Relaxed structures: MgCd2Zn3Te6

In MgCd2Zn3Te6, every Mg atom was replaced by Be, Sn or Hg. Each began in the structure of MgCd2Zn3Te6, and the atoms and the lattice relaxed within its symmetry.

MgCd2Zn3Te6 (P3m1), relaxed in HSE06 (our DFT code):
{"group": "P3m1", "cell": {"a": 4.475, "c": 22.052}, "sites": [["Cd", "1b", "1/3", "2/3", 0.4929], ["Cd", "1c", "2/3", "1/3", 0.6697], ["Mg", "1a", 0, 0, 0.8426], ["Te", "1a", 0, 0, 0.4444], ["Te", "1a", 0, 0, 0.9697], ["Te", "1b", "1/3", "2/3", 0.1284], ["Te", "1b", "1/3", "2/3", 0.6209], ["Te", "1c", "2/3", "1/3", 0.2866], ["Te", "1c", "2/3", "1/3", 0.7979], ["Zn", "1a", 0, 0, 0.3237], ["Zn", "1b", "1/3", "2/3", 0.0076], ["Zn", "1c", "2/3", "1/3", 0.1657]]}

MgCd2Zn3Te6 (P3m1), relaxed in rVV10 (VASP):
{"group": "P3m1", "cell": {"a": 4.519, "c": 22.267}, "sites": [["Cd", "1b", "1/3", "2/3", 0.4929], ["Cd", "1c", "2/3", "1/3", 0.6706], ["Mg", "1a", 0, 0, 0.8429], ["Te", "1a", 0, 0, 0.4437], ["Te", "1a", 0, 0, 0.9696], ["Te", "1b", "1/3", "2/3", 0.1281], ["Te", "1b", "1/3", "2/3", 0.6211], ["Te", "1c", "2/3", "1/3", 0.2861], ["Te", "1c", "2/3", "1/3", 0.7991], ["Zn", "1a", 0, 0, 0.3231], ["Zn", "1b", "1/3", "2/3", 0.0074], ["Zn", "1c", "2/3", "1/3", 0.1652]]}

MgCd2Zn3Te6 (P3m1), relaxed in HISS+SOC (our DFT code):
{"group": "P3m1", "cell": {"a": 4.45, "c": 21.954}, "sites": [["Cd", "1b", "1/3", "2/3", 0.4927], ["Cd", "1c", "2/3", "1/3", 0.6693], ["Mg", "1a", 0, 0, 0.8427], ["Te", "1a", 0, 0, 0.4442], ["Te", "1a", 0, 0, 0.9702], ["Te", "1b", "1/3", "2/3", 0.1286], ["Te", "1b", "1/3", "2/3", 0.6206], ["Te", "1c", "2/3", "1/3", 0.2866], ["Te", "1c", "2/3", "1/3", 0.7974], ["Zn", "1a", 0, 0, 0.3237], ["Zn", "1b", "1/3", "2/3", 0.008], ["Zn", "1c", "2/3", "1/3", 0.1659]]}

BeCd2Zn3Te6 (P3m1), relaxed in PBEsol (our DFT code):
{"group": "P3m1", "cell": {"a": 4.325, "c": 21.419}, "sites": [["Be", "1a", 0, 0, 0.8441], ["Cd", "1b", "1/3", "2/3", 0.4985], ["Cd", "1c", "2/3", "1/3", 0.6823], ["Te", "1a", 0, 0, 0.4446], ["Te", "1a", 0, 0, 0.9572], ["Te", "1b", "1/3", "2/3", 0.1199], ["Te", "1b", "1/3", "2/3", 0.628], ["Te", "1c", "2/3", "1/3", 0.2826], ["Te", "1c", "2/3", "1/3", 0.8126], ["Zn", "1a", 0, 0, 0.3225], ["Zn", "1b", "1/3", "2/3", 0.9976], ["Zn", "1c", "2/3", "1/3", 0.1601]]}

BeCd2Zn3Te6 (P3m1), relaxed in r2SCAN (our DFT code):
{"group": "P3m1", "cell": {"a": 4.364, "c": 21.624}, "sites": [["Be", "1a", 0, 0, 0.8449], ["Cd", "1b", "1/3", "2/3", 0.4981], ["Cd", "1c", "2/3", "1/3", 0.682], ["Te", "1a", 0, 0, 0.4442], ["Te", "1a", 0, 0, 0.9577], ["Te", "1b", "1/3", "2/3", 0.1201], ["Te", "1b", "1/3", "2/3", 0.6277], ["Te", "1c", "2/3", "1/3", 0.2824], ["Te", "1c", "2/3", "1/3", 0.8123], ["Zn", "1a", 0, 0, 0.3224], ["Zn", "1b", "1/3", "2/3", 0.998], ["Zn", "1c", "2/3", "1/3", 0.1603]]}

BeCd2Zn3Te6 (P3m1), relaxed in rVV10 (VASP):
{"group": "P3m1", "cell": {"a": 4.419, "c": 21.904}, "sites": [["Be", "1a", 0, 0, 0.8447], ["Cd", "1b", "1/3", "2/3", 0.4986], ["Cd", "1c", "2/3", "1/3", 0.6827], ["Te", "1a", 0, 0, 0.4445], ["Te", "1a", 0, 0, 0.9567], ["Te", "1b", "1/3", "2/3", 0.1195], ["Te", "1b", "1/3", "2/3", 0.6282], ["Te", "1c", "2/3", "1/3", 0.2823], ["Te", "1c", "2/3", "1/3", 0.8131], ["Zn", "1a", 0, 0, 0.3225], ["Zn", "1b", "1/3", "2/3", 0.9974], ["Zn", "1c", "2/3", "1/3", 0.16]]}

SnCd2Zn3Te6 (P3m1), unstable to distortion according to a learned potential, relaxed in PBEsol (our DFT code):
{"group": "P3m1", "cell": {"a": 4.41, "c": 22.998}, "sites": [["Cd", "1b", "1/3", "2/3", 0.4852], ["Cd", "1c", "2/3", "1/3", 0.6534], ["Sn", "1a", 0, 0, 0.8458], ["Te", "1a", 0, 0, 0.4392], ["Te", "1a", 0, 0, 0.9891], ["Te", "1b", "1/3", "2/3", 0.1401], ["Te", "1b", "1/3", "2/3", 0.6076], ["Te", "1c", "2/3", "1/3", 0.2898], ["Te", "1c", "2/3", "1/3", 0.7765], ["Zn", "1a", 0, 0, 0.324], ["Zn", "1b", "1/3", "2/3", 0.0249], ["Zn", "1c", "2/3", "1/3", 0.1743]]}

SnCd2Zn3Te6 (P3m1), unstable to distortion according to a learned potential, relaxed in r2SCAN (our DFT code):
{"group": "P3m1", "cell": {"a": 4.449, "c": 23.249}, "sites": [["Cd", "1b", "1/3", "2/3", 0.4847], ["Cd", "1c", "2/3", "1/3", 0.6531], ["Sn", "1a", 0, 0, 0.8453], ["Te", "1a", 0, 0, 0.439], ["Te", "1a", 0, 0, 0.9898], ["Te", "1b", "1/3", "2/3", 0.1405], ["Te", "1b", "1/3", "2/3", 0.6074], ["Te", "1c", "2/3", "1/3", 0.2899], ["Te", "1c", "2/3", "1/3", 0.7764], ["Zn", "1a", 0, 0, 0.3239], ["Zn", "1b", "1/3", "2/3", 0.0254], ["Zn", "1c", "2/3", "1/3", 0.1745]]}

SnCd2Zn3Te6 (P3m1), unstable to distortion according to a learned potential, relaxed in rVV10 (VASP):
{"group": "P3m1", "cell": {"a": 4.513, "c": 23.489}, "sites": [["Cd", "1b", "1/3", "2/3", 0.4854], ["Cd", "1c", "2/3", "1/3", 0.6539], ["Sn", "1a", 0, 0, 0.8461], ["Te", "1a", 0, 0, 0.4394], ["Te", "1a", 0, 0, 0.9879], ["Te", "1b", "1/3", "2/3", 0.1396], ["Te", "1b", "1/3", "2/3", 0.6081], ["Te", "1c", "2/3", "1/3", 0.2898], ["Te", "1c", "2/3", "1/3", 0.7773], ["Zn", "1a", 0, 0, 0.3241], ["Zn", "1b", "1/3", "2/3", 0.0242], ["Zn", "1c", "2/3", "1/3", 0.1741]]}

HgCd2Zn3Te6 (P3m1), relaxed in HSE06 (our DFT code):
{"group": "P3m1", "cell": {"a": 4.487, "c": 22.113}, "sites": [["Cd", "1b", "1/3", "2/3", 0.492], ["Cd", "1c", "2/3", "1/3", 0.6679], ["Hg", "1a", 0, 0, 0.8443], ["Te", "1a", 0, 0, 0.444], ["Te", "1a", 0, 0, 0.9718], ["Te", "1b", "1/3", "2/3", 0.1292], ["Te", "1b", "1/3", "2/3", 0.6197], ["Te", "1c", "2/3", "1/3", 0.2869], ["Te", "1c", "2/3", "1/3", 0.7957], ["Zn", "1a", 0, 0, 0.3237], ["Zn", "1b", "1/3", "2/3", 0.0085], ["Zn", "1c", "2/3", "1/3", 0.1664]]}

HgCd2Zn3Te6 (P3m1), relaxed in PBEsol (our DFT code):
{"group": "P3m1", "cell": {"a": 4.433, "c": 21.867}, "sites": [["Cd", "1b", "1/3", "2/3", 0.4916], ["Cd", "1c", "2/3", "1/3", 0.6678], ["Hg", "1a", 0, 0, 0.8453], ["Te", "1a", 0, 0, 0.4431], ["Te", "1a", 0, 0, 0.9729], ["Te", "1b", "1/3", "2/3", 0.1296], ["Te", "1b", "1/3", "2/3", 0.6191], ["Te", "1c", "2/3", "1/3", 0.2867], ["Te", "1c", "2/3", "1/3", 0.7954], ["Zn", "1a", 0, 0, 0.3231], ["Zn", "1b", "1/3", "2/3", 0.0091], ["Zn", "1c", "2/3", "1/3", 0.1664]]}

HgCd2Zn3Te6 (P3m1), relaxed in r2SCAN (our DFT code):
{"group": "P3m1", "cell": {"a": 4.471, "c": 22.087}, "sites": [["Cd", "1b", "1/3", "2/3", 0.4914], ["Cd", "1c", "2/3", "1/3", 0.6679], ["Hg", "1a", 0, 0, 0.8456], ["Te", "1a", 0, 0, 0.4427], ["Te", "1a", 0, 0, 0.9731], ["Te", "1b", "1/3", "2/3", 0.1296], ["Te", "1b", "1/3", "2/3", 0.6189], ["Te", "1c", "2/3", "1/3", 0.2864], ["Te", "1c", "2/3", "1/3", 0.7954], ["Zn", "1a", 0, 0, 0.323], ["Zn", "1b", "1/3", "2/3", 0.0094], ["Zn", "1c", "2/3", "1/3", 0.1665]]}

HgCd2Zn3Te6 (P3m1), relaxed in rVV10 (VASP):
{"group": "P3m1", "cell": {"a": 4.537, "c": 22.414}, "sites": [["Cd", "1b", "1/3", "2/3", 0.4913], ["Cd", "1c", "2/3", "1/3", 0.6672], ["Hg", "1a", 0, 0, 0.8456], ["Te", "1a", 0, 0, 0.4429], ["Te", "1a", 0, 0, 0.9735], ["Te", "1b", "1/3", "2/3", 0.1299], ["Te", "1b", "1/3", "2/3", 0.6186], ["Te", "1c", "2/3", "1/3", 0.2867], ["Te", "1c", "2/3", "1/3", 0.7945], ["Zn", "1a", 0, 0, 0.3232], ["Zn", "1b", "1/3", "2/3", 0.0098], ["Zn", "1c", "2/3", "1/3", 0.1668]]}

HgCd2Zn3Te6 (P3m1), relaxed in HISS+SOC (our DFT code):
{"group": "P3m1", "cell": {"a": 4.457, "c": 21.976}, "sites": [["Cd", "1b", "1/3", "2/3", 0.4922], ["Cd", "1c", "2/3", "1/3", 0.6684], ["Hg", "1a", 0, 0, 0.8442], ["Te", "1a", 0, 0, 0.444], ["Te", "1a", 0, 0, 0.9712], ["Te", "1b", "1/3", "2/3", 0.1288], ["Te", "1b", "1/3", "2/3", 0.62], ["Te", "1c", "2/3", "1/3", 0.2867], ["Te", "1c", "2/3", "1/3", 0.7963], ["Zn", "1a", 0, 0, 0.3237], ["Zn", "1b", "1/3", "2/3", 0.0081], ["Zn", "1c", "2/3", "1/3", 0.1662]]}
